Crystal record: PdInF6 (P2/c)

PdInF6 was built from PdInF6 (P-1) by rearranging the Pd and In atoms into a pattern of space group P2/c.

Method
Structure relaxed by r2SCAN in the program VASP. Relaxed separately: PBEsol (GPAW).

Computing times, on virtual CPUs of a shared Intel Xeon server
Method | k-points | One run
r2SCAN (VASP) | 6×6×4 | not given
r2SCAN (GPAW) | 6×6×4 | 11 min on 8 CPUs
PBEsol (GPAW) | 6×6×4 | 3.5 min on 8 CPUs
OFR2 (VASP) | 6×6×4 | not given
One run is the wall time to compute the 16-atom cell from scratch, at fixed geometry with those k-points, plus any analysis of its bands, orbitals and charges, which differs between methods.

The density of states is a broadened average over interpolated bands, and can be 20% or more from the value at the Fermi level itself.

Structure
The crystal is monoclinic (P2/c). Its primitive cell in fractional coordinates:
a, b, c = 5.112, 5.573, 7.841 Å; α, β, γ = 82.29°, 90°, 90°
F 0.8822 0.9942 0.7575
F 0.3676 0.4942 0.2575
F 0.6324 0.4942 0.7575
F 0.1178 0.9942 0.2575
F 0.6782 0.8295 0.4369
F 0.1629 0.3161 0.9375
F 0.8371 0.6724 0.0774
F 0.3218 0.1589 0.578
F 0.8371 0.3161 0.4375
F 0.3218 0.8295 0.9369
F 0.6782 0.1589 0.078
F 0.1629 0.6724 0.5774
Pd 0 0.9942 0.0075
Pd 0 0.9942 0.5075
In 0.5 0.4942 0.5075
In 0.5 0.4942 0.0075

Properties
Property | Method and value
Formation energy (eV/atom) | r2SCAN gives −2.093, PBEsol gives −1.820
Volume per atom (Å³) | r2SCAN gives 13.83, PBEsol gives 14.26
Density of states within 0.4 eV of E_F (states/eV per atom) | r2SCAN gives 0.37, PBEsol gives 0.36

It has no band gap in r2SCAN, and the states at the Fermi level are mainly Pd d and F p. The hybrid HSE06 in the program VASP has no result, as it failed a test of convergence. PBEsol+DMFT in the program w2dynamics has no result, as its Monte Carlo chains stayed in different states.

Stability
At 0 K, the machine-learned potential PET-MAD-S 1.6 finds no imaginary vibration in a supercell of 64 atoms. In r2SCAN another ordering, of space group P21/c, lies 22 meV/atom lower.